Crystal record: VW3CN3 (P-6m2)

VW3CN3 was modelled from NbW3CN3 (P-6m2; itself made from WN by substitution) by replacing Nb by V.

r2SCAN: meta-GGA DFT (our DFT code), gave the structure
PBEsol: plane-wave DFT (our DFT code), relaxed for itself

Computing times, on virtual CPUs of a shared AMD EPYC server
Method | k-points | One run
r2SCAN (our DFT code) | 7×7×12 | 31 s on 1 CPU
PBEsol (our DFT code) | 7×7×12 | 20 s on 1 CPU
SCAN (VASP) | 7×7×12 | not given
HSE06 (our DFT code) | 6×6×10 | 38 s on 4 CPUs
HSE12 (our DFT code) | 6×6×10 | 40 s on 4 CPUs
One run is the wall time to compute the 8-atom cell from scratch, at fixed geometry with those k-points, plus any analysis of its bands, orbitals and charges, which differs between methods.

The formation energy's elemental references include diamond-cubic C. The resistivity is only the part that phonons cause in a perfect, ordered crystal, by the Boltzmann equation with harmonic phonons and no thermal expansion. In tests, half of 74 compounds measured 1.1 to 2 times r2SCAN's value, or 1.2 to 2.1 times PBEsol's, in part from their defects. A quarter measured more, carbides often several times as much, and a few about a third less than was computed. Spin-orbit coupling is left out, and can matter with W: in tests with Ta, W, Re, Ir and Pt, leaving it out put the resistivity 4 to 36% low. The mean over directions is the inverse of the mean conductivity, and is near a polycrystal's value.

{"space_group": "P-6m2 (No. 187)", "abc_angstrom": [5.706, 5.706, 2.793], "angles": [90, 90, 120], "sites": [["C", "1a", 0, 0, 0], ["N", "3j", 0.503, 0.006, 0], ["V", "1f", 0.6667, 0.3333, 0.5], ["W", "3k", 0.1673, 0.3346, 0.5]]}

Formation energy (eV/atom): r2SCAN gives −0.557, PBEsol gives −0.620
Volume per atom (Å³): r2SCAN gives 9.85, PBEsol gives 9.71
Resistivity from phonons at 300 K (mean over directions), in μΩ cm: r2SCAN gives 17.5, PBEsol gives 14.4
Bulk modulus (GPa): PBEsol gives 393

It has no band gap in r2SCAN, and the states at the Fermi level are mainly W d and V d. It has none in HSE06 or HSE12 either. BEEF-vdW in the program VASP disagrees on the formation energy, giving −0.391 eV/atom.

At 0 K, r2SCAN finds no imaginary vibration in a supercell of 160 atoms.